Relaxed structures: WMoB4

In WMoB4, one B atom in 16 (site 2 of 4) was replaced by N, S or Se. All runs used one cell of 24 atoms, in which the atoms and the lattice relaxed.

N substituting for B (site 2 of 4) in WMoB4 (R3m), 1 in 16, relaxed in LDA (Quantum ESPRESSO):
{"group": "R3m", "cell": {"a": 5.905, "c": 21.098}, "sites": [["B", "3a", 0, 0, 0.1817], ["B", "3a", 0, 0, 0.3323], ["B", "3a", 0, 0, 0.669], ["B", "9b", 0.0009, 0.5005, 0.3318], ["B", "9b", 0.001, 0.5005, 0.8181], ["B", "9b", 0.1667, 0.3334, 0.0005], ["B", "9b", 0.1741, 0.3482, 0.5127], ["Mo", "3a", 0, 0, 0.9288], ["Mo", "9b", 0.0002, 0.5001, 0.9228], ["N", "3a", 0, 0, 0.83], ["W", "3a", 0, 0, 0.0772], ["W", "9b", 0.0075, 0.5038, 0.0744]]}

S substituting for B (site 2 of 4) in WMoB4 (R3m), 1 in 16, relaxed in LDA (Quantum ESPRESSO):
{"group": "R3m", "cell": {"a": 6.013, "c": 20.949}, "sites": [["B", "3a", 0, 0, 0.3306], ["B", "3a", 0, 0, 0.6712], ["B", "3a", 0, 0, 0.818], ["B", "9b", 0.1669, 0.3338, 0.0017], ["B", "9b", 0.1669, 0.3339, 0.6655], ["B", "9b", 0.168, 0.336, 0.5152], ["B", "9b", 0.1817, 0.3634, 0.1491], ["Mo", "3a", 0, 0, 0.0751], ["Mo", "9b", 0.0005, 0.5002, 0.0757], ["S", "3a", 0, 0, 0.1855], ["W", "3a", 0, 0, 0.9242], ["W", "9b", 0.1746, 0.3492, 0.258]]}

Se substituting for B (site 2 of 4) in WMoB4 (R3m), 1 in 16, relaxed in LDA (Quantum ESPRESSO):
{"group": "R3m", "cell": {"a": 6.061, "c": 21.024}, "sites": [["B", "3a", 0, 0, 0.1823], ["B", "3a", 0, 0, 0.327], ["B", "3a", 0, 0, 0.6704], ["B", "9b", 0.0014, 0.5007, 0.6673], ["B", "9b", 0.0016, 0.5008, 0.3326], ["B", "9b", 0.0034, 0.5017, 0.8177], ["B", "9b", 0.045, 0.5225, 0.1841], ["Mo", "3a", 0, 0, 0.9293], ["Mo", "9b", 0.168, 0.3361, 0.2577], ["Se", "3a", 0, 0, 0.8153], ["W", "3a", 0, 0, 0.0759], ["W", "9b", 0.0253, 0.5126, 0.0739]]}
